Relaxed structures: WS2

Biaxial strain was applied to a sheet of WS2 in its plane. Positive strain is tensile. Only the atoms relaxed in the strained cells.

A sheet of WS2, +0.5% biaxial strain in its plane, relaxed in PBE (VASP):
3
Lattice="-3.2029 0 0 1.6015 -2.7738 0 0 0 16.15" pbc="T T F"
S -1.601 -0.925 6.509
W 0 0 8.075
S -1.601 -0.925 9.641
